Relaxed structures: WSeS

A uniaxial stress strained WSeS along [1-100]. Positive strain is tensile. Indices refer to the conventional cell of the ordered crystal (P-3m1). The atoms and the rest of the lattice relaxed, so that the only stress is the imposed one.

WSeS (P-3m1), -1.2% uniaxial strain along [1-100], relaxed in PBE+D3(BJ) (VASP):
{"group": "C2/m", "cell": {"a": 5.501, "b": 3.222, "c": 24.982, "beta": 90.0}, "sites": [["S", "4i", 0.1678, 0.5, 0.8167], ["S", "4i", 0.1678, 0.5, 0.9415], ["Se", "4i", 0.1679, 0.5, 0.302], ["Se", "4i", 0.1679, 0.5, 0.4396], ["W", "4i", 0.1664, 0.5, 0.1209], ["W", "4i", 0.1665, 0.5, 0.6292]]}

WSeS (P-3m1), +1.2% uniaxial strain along [1-100], relaxed in PBE+D3(BJ) (VASP):
{"group": "C2/m", "cell": {"a": 5.634, "b": 3.207, "c": 24.895, "beta": 90.0}, "sites": [["S", "4i", 0.1655, 0.5, 0.0587], ["S", "4i", 0.1655, 0.5, 0.1831], ["Se", "4i", 0.1655, 0.5, 0.5606], ["Se", "4i", 0.1655, 0.5, 0.6976], ["W", "4i", 0.1668, 0.5, 0.3708], ["W", "4i", 0.167, 0.5, 0.8791]]}

WSeS (P-3m1), +2.4% uniaxial strain along [1-100], relaxed in PBE+D3(BJ) (VASP):
{"group": "C2/m", "cell": {"a": 5.701, "b": 3.201, "c": 24.851, "beta": 90.0}, "sites": [["S", "4i", 0.1637, 0.5, 0.0589], ["S", "4i", 0.1637, 0.5, 0.183], ["Se", "4i", 0.1644, 0.5, 0.5607], ["Se", "4i", 0.1645, 0.5, 0.6975], ["W", "4i", 0.167, 0.5, 0.3709], ["W", "4i", 0.1681, 0.5, 0.8791]]}

WSeS (P-3m1), +2.4% uniaxial strain along [1-100], other dimensions held, relaxed in PBE+D3(BJ) (VASP):
{"group": "C2/m", "cell": {"a": 5.701, "b": 3.214, "c": 24.938, "beta": 90.0}, "sites": [["S", "4i", 0.1641, 0.5, 0.0592], ["S", "4i", 0.1641, 0.5, 0.1828], ["Se", "4i", 0.1648, 0.5, 0.561], ["Se", "4i", 0.1648, 0.5, 0.6972], ["W", "4i", 0.1669, 0.5, 0.3709], ["W", "4i", 0.1679, 0.5, 0.879]]}
